Relaxed structures: AlB2N3

Biaxial strain was applied to AlB2N3 in the (010) plane. Positive strain is tensile. Indices refer to the conventional cell of the ordered crystal (Cmc21). The atoms and the rest of the lattice relaxed, so that the only stress is the imposed one.

AlB2N3 (Cmc21), -1.6% biaxial strain in the (010) plane, relaxed in r2SCAN (VASP):
{"group": "Cmc2_1", "cell": {"a": 2.68, "b": 14.722, "c": 4.293}, "sites": [["Al", "4a", 0, 0.216, 0.019], ["B", "4a", 0, 0.1013, 0.4993], ["B", "4a", 0, 0.4525, 0.5027], ["N", "4a", 0, 0.0944, 0.134], ["N", "4a", 0, 0.2041, 0.5902], ["N", "4a", 0, 0.4474, 0.1298]]}

AlB2N3 (Cmc21), -1.6% biaxial strain in the (010) plane, relaxed in PBE (VASP):
{"group": "Cmc2_1", "cell": {"a": 2.689, "b": 14.815, "c": 4.309}, "sites": [["Al", "4a", 0, 0.2159, 0.4804], ["B", "4a", 0, 0.1009, 0.0005], ["B", "4a", 0, 0.4526, 0.9972], ["N", "4a", 0, 0.094, 0.3658], ["N", "4a", 0, 0.2033, 0.911], ["N", "4a", 0, 0.4476, 0.3701]]}

AlB2N3 (Cmc21), -0.8% biaxial strain in the (010) plane, relaxed in r2SCAN (VASP):
{"group": "Cmc2_1", "cell": {"a": 2.701, "b": 14.665, "c": 4.327}, "sites": [["Al", "4a", 0, 0.2164, 0.0157], ["B", "4a", 0, 0.1016, 0.4994], ["B", "4a", 0, 0.4525, 0.5035], ["N", "4a", 0, 0.0947, 0.1349], ["N", "4a", 0, 0.2045, 0.5912], ["N", "4a", 0, 0.4473, 0.1303]]}

AlB2N3 (Cmc21), -0.8% biaxial strain in the (010) plane, relaxed in PBE (VASP):
{"group": "Cmc2_1", "cell": {"a": 2.711, "b": 14.757, "c": 4.344}, "sites": [["Al", "4a", 0, 0.2162, 0.4837], ["B", "4a", 0, 0.1012, 0.0004], ["B", "4a", 0, 0.4525, 0.9964], ["N", "4a", 0, 0.0942, 0.3648], ["N", "4a", 0, 0.2037, 0.91], ["N", "4a", 0, 0.4474, 0.3696]]}

AlB2N3 (Cmc21), +0.8% biaxial strain in the (010) plane, relaxed in r2SCAN (VASP):
{"group": "Cmc2_1", "cell": {"a": 2.745, "b": 14.554, "c": 4.397}, "sites": [["Al", "4a", 0, 0.217, 0.0099], ["B", "4a", 0, 0.1022, 0.4993], ["B", "4a", 0, 0.4524, 0.5054], ["N", "4a", 0, 0.0951, 0.1367], ["N", "4a", 0, 0.2053, 0.5928], ["N", "4a", 0, 0.447, 0.131]]}

AlB2N3 (Cmc21), +0.8% biaxial strain in the (010) plane, relaxed in PBE (VASP):
{"group": "Cmc2_1", "cell": {"a": 2.754, "b": 14.646, "c": 4.414}, "sites": [["Al", "4a", 0, 0.2169, 0.4897], ["B", "4a", 0, 0.1018, 0.0004], ["B", "4a", 0, 0.4525, 0.9946], ["N", "4a", 0, 0.0946, 0.3631], ["N", "4a", 0, 0.2046, 0.9084], ["N", "4a", 0, 0.4471, 0.3688]]}

AlB2N3 (Cmc21), +1.6% biaxial strain in the (010) plane, relaxed in r2SCAN (VASP):
{"group": "Cmc2_1", "cell": {"a": 2.767, "b": 14.501, "c": 4.432}, "sites": [["Al", "4a", 0, 0.2173, 0.0072], ["B", "4a", 0, 0.1025, 0.4993], ["B", "4a", 0, 0.4524, 0.5064], ["N", "4a", 0, 0.0953, 0.1375], ["N", "4a", 0, 0.2058, 0.5934], ["N", "4a", 0, 0.4469, 0.1312]]}

AlB2N3 (Cmc21), +1.6% biaxial strain in the (010) plane, relaxed in PBE (VASP):
{"group": "Cmc2_1", "cell": {"a": 2.776, "b": 14.592, "c": 4.449}, "sites": [["Al", "4a", 0, 0.2172, 0.0076], ["B", "4a", 0, 0.1021, 0.4995], ["B", "4a", 0, 0.4525, 0.5064], ["N", "4a", 0, 0.0948, 0.1378], ["N", "4a", 0, 0.205, 0.5922], ["N", "4a", 0, 0.447, 0.1315]]}

AlB2N3 (Cmc21), +1.6% biaxial strain in the (010) plane, other dimensions held, relaxed in r2SCAN (VASP):
{"group": "Cmc2_1", "cell": {"a": 2.767, "b": 14.609, "c": 4.432}, "sites": [["Al", "4a", 0, 0.2173, 0.0081], ["B", "4a", 0, 0.1024, 0.4992], ["B", "4a", 0, 0.4525, 0.5062], ["N", "4a", 0, 0.0954, 0.1372], ["N", "4a", 0, 0.2056, 0.5931], ["N", "4a", 0, 0.447, 0.1311]]}

AlB2N3 (Cmc21), +1.6% biaxial strain in the (010) plane, other dimensions held, relaxed in PBE (VASP):
{"group": "Cmc2_1", "cell": {"a": 2.776, "b": 14.701, "c": 4.449}, "sites": [["Al", "4a", 0, 0.2172, 0.0086], ["B", "4a", 0, 0.102, 0.4994], ["B", "4a", 0, 0.4525, 0.5062], ["N", "4a", 0, 0.0949, 0.1375], ["N", "4a", 0, 0.2048, 0.5919], ["N", "4a", 0, 0.4472, 0.1313]]}
